Relaxed structures: AlN

In AlN, a fraction x of the N atoms was replaced by As. Every composition used one cell of 12 atoms with 6 of these sites, and the atoms and the lattice relaxed.

Al6AsN5 (P31m), relaxed in r2SCAN+rVV10:
{"group": "P31m", "cell": {"a": 5.629, "c": 5.185}, "sites": [["Al", "1a", 0, 0, 0.0883], ["Al", "2b", "1/3", "2/3", 0.9848], ["Al", "3c", 0, 0.394, 0.4791], ["As", "1a", 0, 0, 0.6192], ["N", "2b", "1/3", "2/3", 0.6147], ["N", "3c", 0, 0.356, 0.1153]]}

Al3As2N (Cmc21), relaxed in PBEsol:
{"group": "Cmc2_1", "cell": {"a": 11.18, "b": 6.344, "c": 5.939}, "sites": [["Al", "4a", 0, 0.3868, 0.4403], ["Al", "8b", 0.1396, 0.1991, 0.0277], ["As", "8b", 0.1583, 0.1762, 0.6173], ["N", "4a", 0, 0.3551, 0.1146]]}

Al3As2N (Cmc21), relaxed in r2SCAN+rVV10:
{"group": "Cmc2_1", "cell": {"a": 11.159, "b": 6.332, "c": 5.944}, "sites": [["Al", "4a", 0, 0.3857, 0.0582], ["Al", "8b", 0.1397, 0.1987, 0.4737], ["As", "8b", 0.1587, 0.1761, 0.8821], ["N", "4a", 0, 0.3543, 0.3852]]}

Al6As5N (P31m), relaxed in r2SCAN+rVV10:
{"group": "P31m", "cell": {"a": 6.645, "c": 6.279}, "sites": [["Al", "1a", 0, 0, 0.0748], ["Al", "2b", "1/3", "2/3", 0.9938], ["Al", "3c", 0, 0.7218, 0.4882], ["As", "2b", "1/3", "2/3", 0.3824], ["As", "3c", 0, 0.6868, 0.8782], ["N", "1a", 0, 0, 0.3837]]}
